Relaxed structures: Ba2PdNiSb2

Biaxial strain was applied to Ba2PdNiSb2 in the (0001) plane. Positive strain is tensile. The atoms and the rest of the lattice relaxed, so that the only stress is the imposed one.

Ba2PdNiSb2 (P-6m2), spin-polarized, relaxed in r2SCAN (VASP):
{"group": "P-6m2", "cell": {"a": 4.521, "c": 9.931}, "sites": [["Ba", "2i", "2/3", "1/3", 0.249], ["Ni", "1a", 0, 0, 0], ["Pd", "1d", "1/3", "2/3", 0.5], ["Sb", "1b", 0, 0, 0.5], ["Sb", "1c", "1/3", "2/3", 0]]}

Ba2PdNiSb2 (P-6m2), spin-polarized, relaxed in HISS (our DFT code) (doubtful: the cells may be in different spin or electronic states, so their differences needn't come from the stated change):
{"group": "P-6m2", "cell": {"a": 4.506, "c": 9.959}, "sites": [["Ba", "2i", "2/3", "1/3", 0.2528], ["Ni", "1a", 0, 0, 0], ["Pd", "1d", "1/3", "2/3", 0.5], ["Sb", "1b", 0, 0, 0.5], ["Sb", "1c", "1/3", "2/3", 0]]}

Ba2PdNiSb2 (P-6m2), -1.2% biaxial strain in the (0001) plane, spin-polarized, relaxed in PBEsol (our DFT code):
{"group": "P-6m2", "cell": {"a": 4.412, "c": 9.865}, "sites": [["Ba", "2i", "2/3", "1/3", 0.2471], ["Ni", "1a", 0, 0, 0], ["Pd", "1d", "1/3", "2/3", 0.5], ["Sb", "1b", 0, 0, 0.5], ["Sb", "1c", "1/3", "2/3", 0]]}

Ba2PdNiSb2 (P-6m2), -1.2% biaxial strain in the (0001) plane, spin-polarized, relaxed in r2SCAN (VASP):
{"group": "P-6m2", "cell": {"a": 4.467, "c": 10.02}, "sites": [["Ba", "2i", "2/3", "1/3", 0.2483], ["Ni", "1a", 0, 0, 0], ["Pd", "1d", "1/3", "2/3", 0.5], ["Sb", "1b", 0, 0, 0.5], ["Sb", "1c", "1/3", "2/3", 0]]}

Ba2PdNiSb2 (P-6m2), -1.2% biaxial strain in the (0001) plane, spin-polarized, relaxed in HISS (our DFT code) (doubtful: the cells may be in different spin or electronic states, so their differences needn't come from the stated change):
{"group": "P-6m2", "cell": {"a": 4.452, "c": 10.027}, "sites": [["Ba", "2i", "2/3", "1/3", 0.2512], ["Ni", "1a", 0, 0, 0], ["Pd", "1d", "1/3", "2/3", 0.5], ["Sb", "1b", 0, 0, 0.5], ["Sb", "1c", "1/3", "2/3", 0]]}

Ba2PdNiSb2 (P-6m2), -1.2% biaxial strain in the (0001) plane, spin-polarized, relaxed in HSE06 (our DFT code) (doubtful: the cells may be in different spin or electronic states, so their differences needn't come from the stated change):
{"group": "P-6m2", "cell": {"a": 4.458, "c": 10.047}, "sites": [["Ba", "2i", "2/3", "1/3", 0.2508], ["Ni", "1a", 0, 0, 0], ["Pd", "1d", "1/3", "2/3", 0.5], ["Sb", "1b", 0, 0, 0.5], ["Sb", "1c", "1/3", "2/3", 0]]}

Ba2PdNiSb2 (P-6m2), +1.2% biaxial strain in the (0001) plane, spin-polarized, relaxed in PBEsol (our DFT code):
{"group": "P-6m2", "cell": {"a": 4.52, "c": 9.675}, "sites": [["Ba", "2i", "2/3", "1/3", 0.2485], ["Ni", "1a", 0, 0, 0], ["Pd", "1d", "1/3", "2/3", 0.5], ["Sb", "1b", 0, 0, 0.5], ["Sb", "1c", "1/3", "2/3", 0]]}

Ba2PdNiSb2 (P-6m2), +1.2% biaxial strain in the (0001) plane, spin-polarized, relaxed in r2SCAN (VASP):
{"group": "P-6m2", "cell": {"a": 4.575, "c": 9.843}, "sites": [["Ba", "2i", "2/3", "1/3", 0.25], ["Ni", "1a", 0, 0, 0], ["Pd", "1d", "1/3", "2/3", 0.5], ["Sb", "1b", 0, 0, 0.5], ["Sb", "1c", "1/3", "2/3", 0]]}

Ba2PdNiSb2 (P-6m2), +1.2% biaxial strain in the (0001) plane, spin-polarized, relaxed in HISS (our DFT code) (doubtful):
{"group": "P-6m2", "cell": {"a": 4.56, "c": 9.866}, "sites": [["Ba", "2i", "2/3", "1/3", 0.2551], ["Ni", "1a", 0, 0, 0], ["Pd", "1d", "1/3", "2/3", 0.5], ["Sb", "1b", 0, 0, 0.5], ["Sb", "1c", "1/3", "2/3", 0]]}

Ba2PdNiSb2 (P-6m2), +1.2% biaxial strain in the (0001) plane, spin-polarized, relaxed in HSE06 (our DFT code) (doubtful: the cells may be in different spin or electronic states, so their differences needn't come from the stated change):
{"group": "P-6m2", "cell": {"a": 4.566, "c": 9.852}, "sites": [["Ba", "2i", "2/3", "1/3", 0.2525], ["Ni", "1a", 0, 0, 0], ["Pd", "1d", "1/3", "2/3", 0.5], ["Sb", "1b", 0, 0, 0.5], ["Sb", "1c", "1/3", "2/3", 0]]}

Ba2PdNiSb2 (P-6m2), +2.4% biaxial strain in the (0001) plane, spin-polarized, relaxed in PBEsol (our DFT code):
{"group": "P-6m2", "cell": {"a": 4.573, "c": 9.578}, "sites": [["Ba", "2i", "2/3", "1/3", 0.2493], ["Ni", "1a", 0, 0, 0], ["Pd", "1d", "1/3", "2/3", 0.5], ["Sb", "1b", 0, 0, 0.5], ["Sb", "1c", "1/3", "2/3", 0]]}

Ba2PdNiSb2 (P-6m2), +2.4% biaxial strain in the (0001) plane, spin-polarized, relaxed in r2SCAN (VASP):
{"group": "P-6m2", "cell": {"a": 4.63, "c": 9.753}, "sites": [["Ba", "2i", "2/3", "1/3", 0.251], ["Ni", "1a", 0, 0, 0], ["Pd", "1d", "1/3", "2/3", 0.5], ["Sb", "1b", 0, 0, 0.5], ["Sb", "1c", "1/3", "2/3", 0]]}

Ba2PdNiSb2 (P-6m2), +2.4% biaxial strain in the (0001) plane, spin-polarized, relaxed in HISS (our DFT code) (doubtful):
{"group": "P-6m2", "cell": {"a": 4.614, "c": 9.791}, "sites": [["Ba", "2i", "2/3", "1/3", 0.2553], ["Ni", "1a", 0, 0, 0], ["Pd", "1d", "1/3", "2/3", 0.5], ["Sb", "1b", 0, 0, 0.5], ["Sb", "1c", "1/3", "2/3", 0]]}

Ba2PdNiSb2 (P-6m2), +2.4% biaxial strain in the (0001) plane, spin-polarized, relaxed in HSE06 (our DFT code) (doubtful: the cells may be in different spin or electronic states, so their differences needn't come from the stated change):
{"group": "P-6m2", "cell": {"a": 4.62, "c": 9.703}, "sites": [["Ba", "2i", "2/3", "1/3", 0.2523], ["Ni", "1a", 0, 0, 0], ["Pd", "1d", "1/3", "2/3", 0.5], ["Sb", "1b", 0, 0, 0.5], ["Sb", "1c", "1/3", "2/3", 0]]}

Ba2PdNiSb2 (P-6m2), +2.4% biaxial strain in the (0001) plane, other dimensions held, spin-polarized, relaxed in PBEsol (our DFT code):
{"group": "P-6m2", "cell": {"a": 4.573, "c": 9.771}, "sites": [["Ba", "2i", "2/3", "1/3", 0.2493], ["Ni", "1a", 0, 0, 0], ["Pd", "1d", "1/3", "2/3", 0.5], ["Sb", "1b", 0, 0, 0.5], ["Sb", "1c", "1/3", "2/3", 0]]}

Ba2PdNiSb2 (P-6m2), +2.4% biaxial strain in the (0001) plane, other dimensions held, spin-polarized, relaxed in r2SCAN (VASP):
{"group": "P-6m2", "cell": {"a": 4.63, "c": 9.931}, "sites": [["Ba", "2i", "2/3", "1/3", 0.2511], ["Ni", "1a", 0, 0, 0], ["Pd", "1d", "1/3", "2/3", 0.5], ["Sb", "1b", 0, 0, 0.5], ["Sb", "1c", "1/3", "2/3", 0]]}

Ba2PdNiSb2 (P-6m2), +2.4% biaxial strain in the (0001) plane, other dimensions held, spin-polarized, relaxed in HISS (our DFT code) (doubtful):
{"group": "P-6m2", "cell": {"a": 4.614, "c": 9.958}, "sites": [["Ba", "2i", "2/3", "1/3", 0.2558], ["Ni", "1a", 0, 0, 0], ["Pd", "1d", "1/3", "2/3", 0.5], ["Sb", "1b", 0, 0, 0.5], ["Sb", "1c", "1/3", "2/3", 0]]}

Ba2PdNiSb2 (P-6m2), +2.4% biaxial strain in the (0001) plane, other dimensions held, spin-polarized, relaxed in HSE06 (our DFT code) (doubtful: the cells may be in different spin or electronic states, so their differences needn't come from the stated change):
{"group": "P-6m2", "cell": {"a": 4.62, "c": 9.927}, "sites": [["Ba", "2i", "2/3", "1/3", 0.2541], ["Ni", "1a", 0, 0, 0], ["Pd", "1d", "1/3", "2/3", 0.5], ["Sb", "1b", 0, 0, 0.5], ["Sb", "1c", "1/3", "2/3", 0]]}
